Relaxed structures: BaLaNi2As2

Films of BaLaNi2As2 with (11-20) faces were cut to different thicknesses. Each has the bulk's composition, and bare surfaces. Indices refer to the conventional cell of the ordered crystal (P-3m1). The in-plane lattice was held at the bulk's, and all atoms relaxed.

BaLaNi2As2 (P-3m1), relaxed in PBEsol:
{"group": "P-3m1", "cell": {"a": 4.104, "c": 8.831}, "sites": [["As", "2d", "1/3", "2/3", 0.7318], ["Ba", "1a", 0, 0, 0], ["La", "1b", 0, 0, 0.5], ["Ni", "2d", "1/3", "2/3", 0.2712]]}

The (11-20) surface of BaLaNi2As2 (P-3m1), 4.1 Å film, relaxed in r2SCAN:
12
Lattice="8.9593 0 0 0 7.1825 0 0 0 15.0518" pbc="T T F"
As 2.309 0.925 6.288
Ba 0 3.591 6.291
As 6.65 6.257 6.288
La 4.48 3.591 6.686
Ni 6.505 1.191 7.066
Ni 2.455 5.991 7.066
Ni 2.455 2.4 7.986
Ni 6.505 4.783 7.986
La 4.48 0 8.366
Ba 0 0 8.761
As 6.65 2.666 8.764
As 2.309 4.517 8.764

The (11-20) surface of BaLaNi2As2 (P-3m1), 4.1 Å film, relaxed in PBEsol:
12
Lattice="8.8314 0 0 0 7.1077 0 0 0 15.0518" pbc="T T F"
As 2.285 0.894 6.269
Ba 0 3.554 6.346
As 6.546 6.214 6.269
La 4.416 3.554 6.688
Ni 6.405 1.221 7.05
Ni 2.427 5.887 7.05
Ni 2.427 2.333 8.002
Ni 6.405 4.775 8.002
La 4.416 0 8.364
Ba 0 0 8.706
As 6.546 2.66 8.782
As 2.285 4.448 8.782

The (11-20) surface of BaLaNi2As2 (P-3m1), 6.2 Å film, relaxed in r2SCAN:
18
Lattice="8.9593 0 0 0 7.1825 0 0 0 17.1036" pbc="T T F"
Ba 0 3.591 6.243
As 2.429 1.282 6.446
As 6.53 5.9 6.446
La 4.48 3.591 6.541
Ni 6.477 1.007 6.871
Ni 2.482 6.176 6.871
Ba 0 0 8.552
La 4.48 0 8.552
Ni 2.467 2.323 8.552
As 6.657 2.564 8.552
As 2.302 4.619 8.552
Ni 6.492 4.859 8.552
Ni 6.477 1.007 10.233
Ni 2.482 6.176 10.233
La 4.48 3.591 10.563
As 2.429 1.282 10.657
As 6.53 5.9 10.657
Ba 0 3.591 10.86

The (11-20) surface of BaLaNi2As2 (P-3m1), 6.2 Å film, relaxed in PBEsol:
18
Lattice="8.8314 0 0 0 7.1077 0 0 0 17.1036" pbc="T T F"
Ba 0 3.554 6.284
As 2.405 1.257 6.44
As 6.426 5.851 6.44
La 4.416 3.554 6.558
Ni 6.376 1.013 6.875
Ni 2.456 6.095 6.875
Ba 0 0 8.552
La 4.416 0 8.552
Ni 2.429 2.259 8.552
As 6.561 2.563 8.552
As 2.27 4.544 8.552
Ni 6.403 4.848 8.552
Ni 6.376 1.013 10.228
Ni 2.456 6.095 10.228
La 4.416 3.554 10.545
As 2.405 1.257 10.664
As 6.426 5.851 10.664
Ba 0 3.554 10.819

The (11-20) surface of BaLaNi2As2 (P-3m1), 8.2 Å film, relaxed in r2SCAN:
24
Lattice="8.9593 0 0 0 7.1825 0 0 0 19.1554" pbc="T T F"
Ba 0 3.591 6.244
As 2.444 1.291 6.427
As 6.516 5.892 6.427
La 4.48 3.591 6.571
Ni 6.446 1.003 6.805
Ni 2.513 6.179 6.805
Ba 0 0 8.41
La 4.48 0 8.491
Ni 2.436 2.339 8.542
As 6.632 2.473 8.547
As 2.327 4.71 8.547
Ni 6.524 4.844 8.542
As 2.327 1.119 10.608
Ni 6.524 1.252 10.613
Ni 2.436 5.93 10.613
As 6.632 6.064 10.608
Ba 0 3.591 10.745
La 4.48 3.591 10.665
Ni 2.513 2.588 12.351
Ni 6.446 4.595 12.351
La 4.48 0 12.584
As 6.516 2.3 12.728
As 2.444 4.882 12.728
Ba 0 0 12.911

The (11-20) surface of BaLaNi2As2 (P-3m1), 8.2 Å film, relaxed in PBEsol:
24
Lattice="8.8314 0 0 0 7.1077 0 0 0 19.1554" pbc="T T F"
Ba 0 3.554 6.314
As 2.424 1.265 6.428
As 6.407 5.843 6.428
La 4.416 3.554 6.608
Ni 6.35 1.008 6.82
Ni 2.482 6.1 6.82
Ba 0 0 8.413
La 4.416 0 8.506
Ni 2.399 2.303 8.536
Ni 6.432 4.805 8.536
As 6.538 2.458 8.571
As 2.293 4.65 8.571
As 2.293 1.096 10.584
Ni 6.432 1.251 10.619
La 4.416 3.554 10.649
Ni 2.399 5.857 10.619
As 6.538 6.012 10.584
Ba 0 3.554 10.742
Ni 2.482 2.546 12.336
Ni 6.35 4.562 12.336
La 4.416 0 12.547
As 6.407 2.289 12.727
As 2.424 4.819 12.727
Ba 0 0 12.842
